Relaxed structures: MnFePtNi5

A uniaxial stress strained MnFePtNi5 along [001]. Positive strain is tensile. The atoms and the rest of the lattice relaxed, so that the only stress is the imposed one.

MnFePtNi5 (Immm), -1% uniaxial strain along [001], spin-polarized, relaxed in PBEsol (VASP):
{"group": "Immm", "cell": {"a": 5.083, "b": 5.083, "c": 7.068}, "sites": [["Fe", "2a", 0, 0, 0], ["Mn", "2c", 0, 0, 0.5], ["Ni", "2b", 0, 0.5, 0.5], ["Ni", "8k", 0.25, 0.25, 0.25], ["Pt", "2d", 0, 0.5, 0]]}

MnFePtNi5 (Immm), +1% uniaxial strain along [001], spin-polarized, relaxed in PBEsol (VASP):
{"group": "Immm", "cell": {"a": 5.047, "b": 5.047, "c": 7.211}, "sites": [["Fe", "2a", 0, 0, 0], ["Mn", "2c", 0, 0, 0.5], ["Ni", "2b", 0, 0.5, 0.5], ["Ni", "8k", 0.25, 0.25, 0.25], ["Pt", "2d", 0, 0.5, 0]]}

MnFePtNi5 (Immm), +2% uniaxial strain along [001], spin-polarized, relaxed in PBEsol (VASP):
{"group": "Immm", "cell": {"a": 5.03, "b": 5.03, "c": 7.282}, "sites": [["Fe", "2a", 0, 0, 0], ["Mn", "2c", 0, 0, 0.5], ["Ni", "2d", 0, 0.5, 0], ["Ni", "8k", 0.25, 0.25, 0.25], ["Pt", "2b", 0, 0.5, 0.5]]}

MnFePtNi5 (Immm), +2% uniaxial strain along [001], other dimensions held, spin-polarized, relaxed in PBEsol (VASP):
{"group": "Immm", "cell": {"a": 5.064, "b": 5.065, "c": 7.282}, "sites": [["Fe", "2a", 0, 0, 0], ["Mn", "2c", 0, 0, 0.5], ["Ni", "2b", 0, 0.5, 0.5], ["Ni", "8k", 0.25, 0.25, 0.25], ["Pt", "2d", 0, 0.5, 0]]}
